Relaxed structures: TiAg2Cu3Al4

Films of TiAg2Cu3Al4 with (010) faces were cut to different thicknesses. Each has the bulk's composition, and bare surfaces. Indices refer to the conventional cell of the ordered crystal (Cm). The in-plane lattice was held at the bulk's, and all atoms relaxed.

TiAg2Cu3Al4 (Cm), relaxed in r2SCAN+D3(BJ)-ATM:
{"group": "Cm", "cell": {"a": 12.812, "b": 4.174, "c": 6.446, "beta": 119.8}, "sites": [["Ag", "2a", 0.2334, 0.5, 0.6728], ["Ag", "2a", 0.4325, 0.5, 0.5951], ["Al", "2a", 0.1268, 0.5, 0.1841], ["Al", "2a", 0.1652, 0, 0.8971], ["Al", "2a", 0.3195, 0.5, 0.1318], ["Al", "2a", 0.3856, 0, 0.8222], ["Cu", "2a", 0.1054, 0, 0.4692], ["Cu", "2a", 0.2672, 0, 0.3487], ["Cu", "2a", 0.4945, 0.5, 0.0442], ["Ti", "2a", 0.4699, 0, 0.3349]]}

The (010) surface of TiAg2Cu3Al4 (Cm), 4.1 Å film, relaxed in r2SCAN:
20
Lattice="11.1792 0.0436 0 0.009 6.4715 0 0 0 15.064" pbc="T T F"
Ag 8.771 3.845 6.028
Al 9.946 6.332 6.117
Al 7.601 1.417 6.267
Al 3.537 4.788 6.439
Ag 6.14 5.426 6.485
Cu 4.188 0.708 6.576
Cu 5.362 2.871 6.671
Ti 0.502 4.231 6.676
Al 1.61 0.329 6.761
Cu 2.693 2.606 7.085
Cu 8.287 5.864 7.979
Al 7.204 3.586 8.303
Ti 6.087 1.017 8.388
Cu 10.956 6.129 8.393
Cu 9.782 3.966 8.488
Al 9.122 1.574 8.625
Ag 0.546 2.168 8.579
Al 2.016 4.631 8.797
Al 4.352 3.075 8.947
Ag 3.177 0.588 9.036

The (010) surface of TiAg2Cu3Al4 (Cm), 4.1 Å film, relaxed in PBEsol:
20
Lattice="11.3472 0.0005 0 -0.0156 6.4043 0 0 0 15.064" pbc="T T F"
Ag 8.894 3.749 6.052
Al 10.073 6.213 6.126
Al 7.694 1.364 6.275
Al 3.611 4.735 6.484
Ag 6.204 5.358 6.503
Cu 4.247 0.704 6.596
Cu 5.444 2.824 6.684
Ti 0.477 4.171 6.689
Al 1.632 0.326 6.773
Cu 2.707 2.579 7.112
Cu 8.373 5.781 7.952
Al 7.298 3.529 8.291
Ti 6.159 0.97 8.375
Cu 11.11 6.026 8.38
Cu 9.913 3.907 8.468
Al 9.293 1.533 8.58
Ag 0.538 2.156 8.561
Al 2.013 4.566 8.789
Al 4.407 3.011 8.939
Ag 3.229 0.546 9.012

The (010) surface of TiAg2Cu3Al4 (Cm), 4.1 Å film, relaxed in r2SCAN+D3(BJ)-ATM:
20
Lattice="11.1223 0.0542 0 0.0152 6.4458 0 0 0 15.064" pbc="T T F"
Ag 8.727 3.835 6.039
Al 9.901 6.328 6.116
Al 7.558 1.421 6.268
Al 3.521 4.771 6.43
Ag 6.121 5.406 6.478
Cu 4.172 0.709 6.565
Al 1.597 0.331 6.742
Cu 5.344 2.867 6.67
Ti 0.501 4.205 6.669
Cu 2.684 2.598 7.082
Cu 8.253 5.848 7.982
Al 7.166 3.581 8.322
Ti 6.054 1.009 8.395
Cu 10.913 6.117 8.394
Cu 9.741 3.959 8.499
Al 9.075 1.576 8.634
Ag 0.553 2.156 8.586
Al 2.004 4.617 8.796
Al 4.333 3.078 8.948
Ag 3.158 0.585 9.025

The (010) surface of TiAg2Cu3Al4 (Cm), 6.2 Å film, relaxed in r2SCAN:
30
Lattice="11.1792 0.0436 0 0.009 6.4715 0 0 0 17.1281" pbc="T T F"
Al 3.398 4.884 6.18
Cu 4.26 0.719 6.294
Al 1.424 0.429 6.383
Ag 8.724 3.647 6.351
Ti 0.568 4.225 6.42
Al 9.777 6.096 6.53
Al 7.536 1.254 6.605
Cu 5.535 2.793 6.62
Ag 6.128 5.378 6.782
Cu 2.818 2.625 6.883
Ag 2.928 0.417 8.564
Ti 5.534 1.065 8.564
Al 9.475 1.702 8.564
Ag 0.742 2.243 8.564
Al 7.233 3.456 8.564
Al 4.543 3.81 8.564
Cu 10.01 4.186 8.564
Al 2.039 4.499 8.564
Cu 8.083 6.024 8.564
Cu 0.13 6.156 8.564
Cu 2.818 2.625 10.245
Ag 6.128 5.378 10.346
Al 7.536 1.254 10.523
Cu 5.535 2.793 10.508
Al 9.777 6.096 10.598
Al 1.424 0.429 10.745
Ti 0.568 4.225 10.708
Cu 4.26 0.719 10.834
Ag 8.724 3.647 10.777
Al 3.398 4.884 10.949

The (010) surface of TiAg2Cu3Al4 (Cm), 6.2 Å film, relaxed in PBEsol:
30
Lattice="11.3472 0.0005 0 -0.0156 6.4043 0 0 0 17.1281" pbc="T T F"
Al 3.42 4.835 6.163
Cu 4.311 0.705 6.32
Al 1.443 0.441 6.384
Ag 8.813 3.574 6.428
Ti 0.568 4.182 6.458
Al 7.644 1.189 6.642
Cu 5.637 2.72 6.644
Al 9.923 5.984 6.587
Ag 6.175 5.295 6.789
Cu 2.84 2.599 6.891
Ag 2.951 0.444 8.564
Ti 5.581 0.976 8.564
Al 9.629 1.665 8.564
Ag 0.74 2.228 8.564
Al 7.287 3.398 8.564
Al 4.593 3.745 8.564
Cu 10.181 4.124 8.564
Al 2.095 4.445 8.564
Cu 8.156 5.914 8.564
Cu 0.189 6.082 8.564
Cu 2.84 2.599 10.237
Ag 6.175 5.295 10.339
Al 7.644 1.189 10.486
Cu 5.637 2.72 10.484
Al 9.923 5.984 10.541
Al 1.443 0.441 10.744
Ag 8.813 3.574 10.7
Ti 0.568 4.182 10.67
Cu 4.311 0.705 10.808
Al 3.42 4.835 10.965

The (010) surface of TiAg2Cu3Al4 (Cm), 6.2 Å film, relaxed in r2SCAN+D3(BJ)-ATM:
30
Lattice="11.1223 0.0542 0 0.0152 6.4458 0 0 0 17.1281" pbc="T T F"
Al 3.387 4.857 6.177
Cu 4.25 0.716 6.292
Ag 8.678 3.647 6.34
Al 1.415 0.425 6.392
Ti 0.559 4.19 6.42
Al 9.728 6.091 6.522
Al 7.491 1.266 6.587
Cu 5.497 2.806 6.617
Ag 6.12 5.368 6.78
Cu 2.819 2.608 6.91
Ag 2.933 0.383 8.564
Ti 5.516 1.089 8.564
Al 9.418 1.703 8.564
Ag 0.74 2.217 8.564
Al 7.207 3.455 8.564
Al 4.533 3.843 8.564
Cu 9.951 4.168 8.564
Al 2.019 4.47 8.564
Cu 8.053 6.02 8.564
Cu 0.122 6.123 8.564
Cu 2.819 2.608 10.218
Ag 6.12 5.368 10.348
Al 7.491 1.266 10.541
Cu 5.497 2.806 10.511
Al 9.728 6.091 10.606
Al 1.415 0.425 10.736
Ti 0.559 4.19 10.708
Cu 4.25 0.716 10.836
Ag 8.678 3.647 10.788
Al 3.387 4.857 10.951

The (010) surface of TiAg2Cu3Al4 (Cm), 8.3 Å film, relaxed in r2SCAN:
40
Lattice="11.1792 0.0436 0 0.009 6.4715 0 0 0 19.1921" pbc="T T F"
Ag 8.715 3.777 6.266
Al 1.548 0.39 6.382
Cu 4.21 0.706 6.35
Al 7.497 1.395 6.35
Al 3.511 4.817 6.351
Ti 0.625 4.238 6.466
Ag 6.2 5.411 6.474
Al 9.892 6.228 6.485
Cu 5.314 2.889 6.658
Cu 2.715 2.592 6.855
Ti 5.791 0.891 8.411
Al 9.303 1.838 8.395
Al 6.959 3.565 8.383
Cu 10.06 4.246 8.43
Cu 8.089 5.995 8.388
Cu 0.331 6.102 8.515
Ag 0.679 2.194 8.624
Ag 2.974 0.447 8.707
Al 2.056 4.404 8.721
Al 4.232 2.982 8.912
Al 9.826 6.24 10.28
Al 7.641 1.19 10.471
Ag 8.568 3.704 10.486
Ag 6.274 5.451 10.568
Cu 5.917 2.888 10.677
Al 1.365 0.308 10.809
Cu 4.466 0.988 10.762
Cu 2.495 2.738 10.804
Ti 0.206 4.105 10.781
Al 3.718 5.052 10.797
Cu 8.31 5.849 12.337
Cu 10.908 6.147 12.534
Ti 6.21 1.024 12.726
Ag 0.606 2.153 12.718
Al 4.298 2.97 12.707
Al 9.096 1.603 12.841
Al 7.142 3.648 12.81
Cu 9.804 3.964 12.842
Al 1.912 4.609 12.842
Ag 3.121 0.519 12.926

The (010) surface of TiAg2Cu3Al4 (Cm), 8.3 Å film, relaxed in PBEsol:
40
Lattice="11.3472 0.0005 0 -0.0156 6.4043 0 0 0 19.1921" pbc="T T F"
Al 7.232 1.625 6.204
Ag 8.686 3.871 6.286
Al 1.655 0.385 6.434
Cu 4.273 0.726 6.388
Ag 6.184 5.376 6.41
Ti 0.788 4.114 6.586
Al 3.527 4.792 6.552
Al 10.32 6.113 6.73
Cu 5.216 2.936 6.835
Cu 2.795 2.503 7.092
Cu 8.175 6.028 8.047
Al 9.252 1.894 8.062
Ti 5.855 0.851 8.408
Al 6.973 3.698 8.401
Cu 10.238 4.143 8.364
Ag 0.492 1.976 8.515
Cu 0.664 5.793 8.595
Ag 3.118 0.262 8.803
Al 2.134 4.018 8.929
Al 4.392 2.942 9.283
Al 10.057 6.144 9.909
Al 7.816 0.816 10.263
Ag 8.783 3.464 10.389
Cu 6.345 2.591 10.597
Ag 6.158 5.179 10.677
Al 1.307 0.496 10.791
Cu 4.572 0.941 10.828
Ti 0.173 4.053 10.785
Cu 2.509 2.826 11.145
Al 3.57 5.096 11.13
Cu 8.461 5.706 12.1
Cu 10.882 6.139 12.357
Al 4.654 2.91 12.462
Ti 6.469 0.912 12.606
Al 9.208 1.59 12.64
Ag 0.518 2.174 12.782
Al 7.321 3.587 12.758
Cu 9.939 3.928 12.804
Ag 3.02 0.668 12.907
Al 1.55 4.827 12.988

The (010) surface of TiAg2Cu3Al4 (Cm), 8.3 Å film, relaxed in r2SCAN+D3(BJ)-ATM:
40
Lattice="11.1223 0.0542 0 0.0152 6.4458 0 0 0 19.1921" pbc="T T F"
Cu 4.2 0.708 6.345
Ag 8.684 3.756 6.276
Al 1.528 0.391 6.382
Al 7.467 1.39 6.356
Al 3.503 4.803 6.37
Ti 0.612 4.212 6.463
Ag 6.194 5.389 6.48
Al 9.827 6.211 6.462
Cu 5.305 2.884 6.659
Cu 2.7 2.582 6.851
Ti 5.761 0.887 8.41
Al 9.271 1.83 8.408
Al 6.933 3.553 8.4
Cu 10.012 4.231 8.444
Cu 8.069 5.979 8.405
Cu 0.294 6.102 8.507
Ag 0.693 2.193 8.645
Ag 2.962 0.446 8.693
Al 2.032 4.412 8.72
Al 4.206 2.984 8.887
Al 9.775 6.234 10.305
Al 7.585 1.217 10.472
Ag 8.53 3.696 10.499
Ag 6.262 5.443 10.547
Cu 4.443 0.981 10.748
Cu 5.847 2.906 10.685
Al 1.364 0.303 10.793
Cu 2.5 2.729 10.788
Ti 0.208 4.083 10.782
Al 3.718 5.026 10.784
Cu 8.268 5.832 12.341
Cu 10.873 6.134 12.533
Ti 6.165 1.017 12.729
Ag 0.625 2.139 12.713
Al 4.259 2.961 12.73
Al 9.057 1.607 12.822
Al 7.097 3.641 12.81
Cu 9.769 3.958 12.847
Al 1.914 4.585 12.836
Ag 3.116 0.506 12.916
